Crystal record: GdNi4C (P6/mmm)

The starting structure is that of LaNi4B (P6/mmm), with La replaced by Gd, and B replaced by C.

VASP relaxed the atoms and the lattice in PBE+U, with PBE PAW potentials (C, Ni_pv, Gd), a 520 eV cutoff, Gaussian smearing of 0.1 eV, U = 6 eV on Gd f and 6×6×4 k-points along the computed cell's own vectors. The spins are collinear and spin–orbit coupling is left out, so no moment has an orbital part. An atom's moment is the part within a sphere round it, so the atoms' moments needn't add up to the cell's. In a test, a search of spin orders like the one below ended with antiparallel spins for three in four known antiferromagnets, and with parallel ones for seven in eight ferromagnets.

Computing times, on virtual CPUs of a shared server
Method | k-points | Work | Runs | Total CPU time
PBE+U (VASP) | 6×6×4 | 1 cell of 12 atoms, relaxed | 6 | 26 h
A total includes any relaxation, mostly from another method's geometry, and further runs for band edges, spin states, other properties or references, whose cells and meshes can differ.

The PBE+U formation energy is against the pure elements, each relaxed by the same method, and has no fitted corrections. In a test on known compounds, such values lay typically 0.05 eV per atom from measured enthalpies, and over 0.18 in one case of ten. It doesn't show whether the crystal is stable against other compounds.

Property | Method and value
Net spin moment of the 12-atom cell | PBE+U gives 14.02 μB
Formation energy | PBE+U gives −0.229 eV/atom
Volume | PBE+U gives 12.38 Å³ per atom

In PBE+U the state given has parallel spins, and no gap or one of under 0.1 eV. Its spins started with sizes of 1.5 μB on Ni and 7 μB on Gd. The crystal was first relaxed from a start with the spin of Gd opposed to those of the 3d metals, and two other patterns of signs were then tried at that geometry. The first state is the one given. The nearest other had antiparallel spins that cancel, and lay 11 meV per atom of Gd above it. An order that wasn't tried may lie lower. The relaxation kept the symmetry of the atoms and their starting spins. Any distortions of under 0.02 Å were then averaged out.

The crystal is hexagonal, P6/mmm (No. 191), with a = 5.039 Å, c = 6.757 Å. These and the sites are of the conventional cell, and the computed one has 12 atoms.

Element | Site | Position | Spin moment in PBE+U (μB)
C | 2d | 1/3, 2/3, 1/2 | −0.01
Ni | 2c | 1/3, 2/3, 0 | −0.09
Ni | 6i | 0, 1/2, 0.3036 | −0.05
Gd | 1b | 0, 0, 1/2 | 6.92
Gd | 1a | 0, 0, 0 | 6.92